Relaxed structures: GaB2N2P

Biaxial strain was applied to GaB2N2P in the (001) plane. Positive strain is tensile. Indices refer to the conventional cell of the ordered crystal (I-4m2). The atoms and the rest of the lattice relaxed, so that the only stress is the imposed one.

GaB2N2P (I-4m2), relaxed in PBEsol+D3 (GPAW):
{"group": "I-4m2", "cell": {"a": 2.974, "c": 13.017}, "sites": [["B", "4e", 0, 0, 0.3415], ["Ga", "2a", 0, 0, 0], ["N", "4f", 0, 0.5, 0.0962], ["P", "2d", 0, 0.5, 0.75]]}

GaB2N2P (I-4m2), -1.2% biaxial strain in the (001) plane, relaxed in PBEsol (VASP):
{"group": "I-4m2", "cell": {"a": 2.94, "c": 13.032}, "sites": [["B", "4e", 0, 0, 0.3424], ["Ga", "2a", 0, 0, 0], ["N", "4f", 0, 0.5, 0.0942], ["P", "2d", 0, 0.5, 0.75]]}

GaB2N2P (I-4m2), -1.2% biaxial strain in the (001) plane, relaxed in PBEsol+D3 (GPAW):
{"group": "I-4m2", "cell": {"a": 2.938, "c": 13.123}, "sites": [["B", "4e", 0, 0, 0.3416], ["Ga", "2a", 0, 0, 0], ["N", "4f", 0, 0.5, 0.0965], ["P", "2d", 0, 0.5, 0.75]]}

GaB2N2P (I-4m2), +1.2% biaxial strain in the (001) plane, relaxed in PBEsol (VASP):
{"group": "I-4m2", "cell": {"a": 3.011, "c": 12.829}, "sites": [["B", "4e", 0, 0, 0.3422], ["Ga", "2a", 0, 0, 0], ["N", "4f", 0, 0.5, 0.0935], ["P", "2d", 0, 0.5, 0.75]]}

GaB2N2P (I-4m2), +1.2% biaxial strain in the (001) plane, relaxed in PBEsol+D3 (GPAW):
{"group": "I-4m2", "cell": {"a": 3.009, "c": 12.911}, "sites": [["B", "4e", 0, 0, 0.3414], ["Ga", "2a", 0, 0, 0], ["N", "4f", 0, 0.5, 0.0958], ["P", "2d", 0, 0.5, 0.75]]}

GaB2N2P (I-4m2), +1.2% biaxial strain in the (001) plane, relaxed in r2SCAN (VASP):
{"group": "I-4m2", "cell": {"a": 3.026, "c": 12.844}, "sites": [["B", "4e", 0, 0, 0.3413], ["Ga", "2a", 0, 0, 0], ["N", "4f", 0, 0.5, 0.0931], ["P", "2d", 0, 0.5, 0.75]]}

GaB2N2P (I-4m2), +2.4% biaxial strain in the (001) plane, relaxed in PBEsol (VASP):
{"group": "I-4m2", "cell": {"a": 3.047, "c": 12.726}, "sites": [["B", "4e", 0, 0, 0.3421], ["Ga", "2a", 0, 0, 0], ["N", "4f", 0, 0.5, 0.0931], ["P", "2d", 0, 0.5, 0.75]]}

GaB2N2P (I-4m2), +2.4% biaxial strain in the (001) plane, relaxed in PBEsol+D3 (GPAW):
{"group": "I-4m2", "cell": {"a": 3.045, "c": 12.803}, "sites": [["B", "4e", 0, 0, 0.3413], ["Ga", "2a", 0, 0, 0], ["N", "4f", 0, 0.5, 0.0954], ["P", "2d", 0, 0.5, 0.75]]}

GaB2N2P (I-4m2), +2.4% biaxial strain in the (001) plane, other dimensions held, relaxed in PBEsol (VASP):
{"group": "I-4m2", "cell": {"a": 3.047, "c": 12.931}, "sites": [["B", "4e", 0, 0, 0.3418], ["Ga", "2a", 0, 0, 0], ["N", "4f", 0, 0.5, 0.0932], ["P", "2d", 0, 0.5, 0.75]]}

GaB2N2P (I-4m2), +2.4% biaxial strain in the (001) plane, other dimensions held, relaxed in PBEsol+D3 (GPAW):
{"group": "I-4m2", "cell": {"a": 3.045, "c": 13.017}, "sites": [["B", "4e", 0, 0, 0.3411], ["Ga", "2a", 0, 0, 0], ["N", "4f", 0, 0.5, 0.0954], ["P", "2d", 0, 0.5, 0.75]]}
